Relaxed structures: Ba3Ti2SnO9

One point defect at a time was put into Ba3Ti2SnO9: O vacancy (next to 2 Ti); Ti vacancy; O interstitial. The perfect cell has 30 atoms. Its lattice was held, and the atoms relaxed.

Ba3Ti2SnO9 (Cmm2), relaxed in r2SCAN:
{"group": "Cmm2", "cell": {"a": 5.688, "b": 17.067, "c": 4.132}, "sites": [["Ba", "2b", 0, 0.5, 0.9997], ["Ba", "4e", 0, 0.1684, 0.9942], ["O", "2a", 0, 0, 0.0081], ["O", "4c", 0.25, 0.25, 0.5138], ["O", "4e", 0, 0.3315, 0.0321], ["O", "8f", 0.2431, 0.414, 0.5122], ["Sn", "2a", 0, 0, 0.5065], ["Ti", "4e", 0, 0.332, 0.4717]]}

Ba3Ti2SnO9 (Cmm2), relaxed in r2SCAN+D3(BJ):
{"group": "Cmm2", "cell": {"a": 5.674, "b": 17.024, "c": 4.107}, "sites": [["Ba", "2b", 0, 0.5, 0.0004], ["Ba", "4e", 0, 0.1685, 0.9954], ["O", "2a", 0, 0, 0.0081], ["O", "4c", 0.25, 0.25, 0.5133], ["O", "4e", 0, 0.3315, 0.0296], ["O", "8f", 0.2431, 0.4139, 0.5119], ["Sn", "2a", 0, 0, 0.5067], ["Ti", "4e", 0, 0.332, 0.4736]]}

A neutral O vacancy (next to 2 Ti) in Ba3Ti2SnO9 (Cmm2), 30-atom cell, spin-polarized, relaxed in r2SCAN:
{"group": "C2", "cell": {"a": 11.376, "b": 8.264, "c": 8.995, "beta": 108.43}, "sites": [["Ba", "2a", 0, 0.3292, 0], ["Ba", "2a", 0, 0.8381, 0], ["Ba", "4c", 0.1645, 0.836, 0.6626], ["Ba", "4c", 0.1661, 0.3347, 0.6633], ["O", "2b", 0, 0.0793, 0.5], ["O", "4c", 0.0808, 0.8158, 0.3397], ["O", "4c", 0.0813, 0.0812, 0.8304], ["O", "4c", 0.0815, 0.5775, 0.8197], ["O", "4c", 0.0825, 0.328, 0.3392], ["O", "4c", 0.1632, 0.0781, 0.1742], ["O", "4c", 0.1632, 0.5789, 0.164], ["O", "4c", 0.2458, 0.5804, 0.4986], ["O", "4c", 0.249, 0.8308, 0.9991], ["Sn", "4c", 0.249, 0.0814, 0.0054], ["Ti", "4c", 0.0838, 0.0959, 0.3384], ["Ti", "4c", 0.0919, 0.5902, 0.3239]]}

A neutral O vacancy (next to 2 Ti) in Ba3Ti2SnO9 (Cmm2), 30-atom cell, spin-polarized, relaxed in PBEsol:
{"group": "C2", "cell": {"a": 11.324, "b": 8.197, "c": 8.955, "beta": 108.43}, "sites": [["Ba", "2a", 0, 0.3287, 0], ["Ba", "2a", 0, 0.839, 0], ["Ba", "4c", 0.1649, 0.8361, 0.6623], ["Ba", "4c", 0.1664, 0.3346, 0.6625], ["O", "2b", 0, 0.0798, 0.5], ["O", "4c", 0.0802, 0.0802, 0.8281], ["O", "4c", 0.0811, 0.8176, 0.3406], ["O", "4c", 0.0811, 0.5768, 0.816], ["O", "4c", 0.083, 0.329, 0.3393], ["O", "4c", 0.162, 0.5786, 0.1638], ["O", "4c", 0.1621, 0.0777, 0.1739], ["O", "4c", 0.2467, 0.5799, 0.4992], ["O", "4c", 0.2491, 0.8311, 0.9992], ["Sn", "4c", 0.249, 0.0816, 0.0055], ["Ti", "4c", 0.0835, 0.0953, 0.3392], ["Ti", "4c", 0.0911, 0.59, 0.3243]]}

A neutral O vacancy (next to 2 Ti) in Ba3Ti2SnO9 (Cmm2), 30-atom cell, spin-polarized, relaxed in r2SCAN+D3(BJ):
{"group": "C2", "cell": {"a": 11.347, "b": 8.214, "c": 8.973, "beta": 108.43}, "sites": [["Ba", "2a", 0, 0.3289, 0], ["Ba", "2a", 0, 0.8372, 0], ["Ba", "4c", 0.1649, 0.8345, 0.6625], ["Ba", "4c", 0.1657, 0.3341, 0.6625], ["O", "2b", 0, 0.0803, 0.5], ["O", "4c", 0.081, 0.081, 0.8297], ["O", "4c", 0.0813, 0.8185, 0.3393], ["O", "4c", 0.0814, 0.5789, 0.8198], ["O", "4c", 0.0826, 0.3303, 0.3383], ["O", "4c", 0.1632, 0.0791, 0.1738], ["O", "4c", 0.1634, 0.5793, 0.164], ["O", "4c", 0.2462, 0.5808, 0.499], ["O", "4c", 0.2494, 0.831, 0.9997], ["Sn", "4c", 0.2489, 0.0815, 0.0052], ["Ti", "4c", 0.0835, 0.0921, 0.3383], ["Ti", "4c", 0.0915, 0.5881, 0.324]]}

A neutral Ti vacancy in Ba3Ti2SnO9 (Cmm2), 30-atom cell, spin-polarized, relaxed in r2SCAN:
29
Lattice="-0.0082 5.6879 4.1318 -0.0082 -5.6879 4.1318 8.5337 -2.8439 0.0169" pbc="T T T"
O 7.123 -4.321 2.037
O 4.253 -4.156 2.032
O 1.4 -1.428 1.977
O 4.336 -1.381 2.042
O 7.171 -1.413 2.036
Sn 2.809 -0.016 2.039
O 1.497 1.521 2.001
Ti 5.735 -2.888 2.064
O 4.469 1.186 2.054
Ti 0.11 -2.791 2.206
Ti 0.04 2.732 2.214
O 5.727 -2.866 3.884
O 0.066 -2.84 4.006
O 0.047 2.804 4.022
Ba 2.984 2.867 4.048
Ba 5.74 -5.743 4.095
O 2.805 -5.643 4.107
O 2.778 0.029 4.097
Ba 2.991 -2.823 4.207
Ba 8.428 -2.849 4.192
Ba 5.716 -0.059 4.173
O 5.725 2.821 4.319
O 7.389 -4.284 6.145
O 7.197 -1.254 6.142
O 1.32 1.446 6.147
O 1.258 -1.399 6.156
O 4.155 -1.398 6.176
Sn 2.794 0.04 6.175
Ba 8.425 -2.865 8.233

A neutral Ti vacancy in Ba3Ti2SnO9 (Cmm2), 30-atom cell, spin-polarized, relaxed in PBEsol:
29
Lattice="-0.0081 5.662 4.0986 -0.0081 -5.662 4.0986 8.4953 -2.831 0.0168" pbc="T T T"
O 4.315 -4.204 2.019
O 7.144 -4.208 2.035
Ti 5.714 -2.838 2.043
O 4.315 -1.462 2.029
O 1.402 -1.439 1.969
O 7.135 -1.433 2.032
Sn 2.815 -0.032 2.023
O 4.272 1.349 2.038
O 1.41 1.456 1.984
Ti 0.042 -2.808 2.13
Ti 0.019 2.786 2.125
O 5.706 -2.837 3.9
O 0.033 -2.83 4.018
O 0.029 2.821 4.012
Ba 2.988 2.83 3.995
O 2.824 -5.655 4.062
Ba 5.711 -5.671 4.086
O 2.793 -0.002 4.075
Ba 5.708 -0.009 4.11
Ba 2.985 -2.833 4.174
Ba 8.361 -2.83 4.216
O 5.72 2.83 4.265
O 7.205 -4.403 6.099
O 1.344 -1.441 6.113
O 4.211 -1.389 6.13
O 7.204 -1.229 6.094
Sn 2.808 0.036 6.12
O 1.396 1.48 6.109
Ba 8.367 -2.837 8.115

A neutral Ti vacancy in Ba3Ti2SnO9 (Cmm2), 30-atom cell, spin-polarized, relaxed in r2SCAN+D3(BJ):
29
Lattice="-0.0081 5.6737 4.1071 -0.0081 -5.6737 4.1071 8.5122 -2.8368 0.0168" pbc="T T T"
O 7.105 -4.315 2.026
O 4.245 -4.152 2.021
Ti 5.718 -2.877 2.048
O 1.398 -1.425 1.971
O 4.327 -1.377 2.03
O 7.15 -1.412 2.024
Sn 2.806 -0.013 2.026
O 4.458 1.203 2.042
O 1.488 1.513 1.992
Ti 0.111 -2.786 2.186
Ti 0.041 2.731 2.192
O 5.712 -2.86 3.87
O 0.065 -2.836 3.992
O 0.046 2.8 4.005
Ba 2.973 2.858 4.026
Ba 5.727 -5.728 4.068
O 2.801 -5.631 4.083
Ba 5.705 -0.056 4.144
O 2.776 0.028 4.072
Ba 2.981 -2.817 4.175
Ba 8.406 -2.839 4.163
O 5.71 2.812 4.285
O 7.356 -4.269 6.109
O 1.256 -1.395 6.119
O 4.154 -1.404 6.138
O 7.168 -1.252 6.109
Sn 2.792 0.034 6.137
O 1.321 1.44 6.112
Ba 8.404 -2.856 8.184

A neutral O interstitial in Ba3Ti2SnO9 (Cmm2), 30-atom cell, relaxed in r2SCAN:
31
Lattice="-0.0082 5.6879 4.1318 -0.0082 -5.6879 4.1318 8.5337 -2.8439 0.0169" pbc="T T T"
O 7.095 -1.467 1.944
O 4.311 -4.22 2.032
O 4.304 -1.447 2.025
O 1.338 1.486 1.987
O 7.136 -4.297 2.062
Sn 2.819 0.008 2.056
Ti 8.477 -5.666 2.216
Ti 5.725 -2.799 2.165
O 1.362 -1.418 2.153
O 7.988 0.402 3.668
O 5.695 -2.792 3.981
O 5.724 2.81 4
O 2.832 -5.725 4.132
Ba 5.656 -5.676 4.134
O 8.463 -5.669 4.132
Ba 2.891 -2.832 4.105
Ba 8.472 -2.828 4.144
O 2.787 0.063 4.118
Ba 2.95 2.866 4.134
Ba 5.569 -0.009 4.175
O 0.407 2.547 4.455
O 7.008 -4.181 5.972
Ti 0.03 -2.851 5.995
O 1.348 -1.469 6.123
O 4.25 -4.21 6.154
O 4.263 -1.444 6.156
O 7.083 -1.38 6.208
Sn 2.817 0.017 6.194
Ti 5.723 -2.864 6.299
O 1.381 1.451 6.354
Ba 8.495 -2.825 8.262

A neutral O interstitial in Ba3Ti2SnO9 (Cmm2), 30-atom cell, relaxed in PBEsol:
31
Lattice="-0.0081 5.662 4.0986 -0.0081 -5.662 4.0986 8.4953 -2.831 0.0168" pbc="T T T"
O 7.072 -1.448 1.947
O 1.337 1.475 1.948
O 4.294 -4.195 2.013
O 4.288 -1.445 2.01
Sn 2.807 0.007 2.035
O 7.09 -4.264 2.053
Ti 5.705 -2.802 2.144
O 1.341 -1.418 2.127
Ti 8.442 -5.641 2.191
O 7.948 0.433 3.658
O 5.668 -2.781 3.969
O 5.705 2.803 3.986
Ba 8.459 -8.451 4.096
O 2.83 -5.705 4.092
Ba 5.637 -5.653 4.104
O 8.412 -5.641 4.098
Ba 2.878 -2.821 4.075
Ba 8.429 -2.834 4.112
Ba 5.544 -0.014 4.135
O 2.768 0.067 4.083
Ba 2.942 2.854 4.097
O 0.406 2.51 4.398
O 6.987 -4.169 5.925
Ti 0.015 -2.844 5.962
O 4.242 -4.185 6.106
O 1.342 -1.466 6.075
O 4.255 -1.445 6.102
Sn 2.803 0.013 6.141
Ti 5.7 -2.848 6.24
O 7.047 -1.372 6.152
O 1.365 1.454 6.308

A neutral O interstitial in Ba3Ti2SnO9 (Cmm2), 30-atom cell, relaxed in r2SCAN+D3(BJ):
31
Lattice="-0.0081 5.6737 4.1071 -0.0081 -5.6737 4.1071 8.5122 -2.8368 0.0168" pbc="T T T"
O 7.083 -1.454 1.947
O 4.299 -4.208 2.019
O 4.293 -1.443 2.015
Sn 2.812 0.007 2.041
O 1.341 1.478 1.969
O 7.111 -4.278 2.053
Ti 5.712 -2.803 2.148
O 1.355 -1.417 2.128
Ti 8.46 -5.654 2.197
O 7.962 0.419 3.658
O 5.676 -2.788 3.969
O 5.713 2.808 3.987
O 2.829 -5.708 4.104
Ba 5.644 -5.665 4.108
O 8.443 -5.653 4.108
Ba 2.881 -2.826 4.083
Ba 8.45 -2.83 4.118
Ba 5.553 -0.013 4.142
O 2.775 0.06 4.093
Ba 2.944 2.86 4.107
O 0.408 2.531 4.412
O 6.994 -4.172 5.937
Ti 0.023 -2.85 5.972
O 4.243 -4.199 6.121
O 1.346 -1.467 6.096
O 4.255 -1.441 6.119
O 7.066 -1.373 6.164
Sn 2.808 0.014 6.156
Ti 5.708 -2.857 6.254
O 1.376 1.45 6.312
Ba 8.473 -2.807 8.212
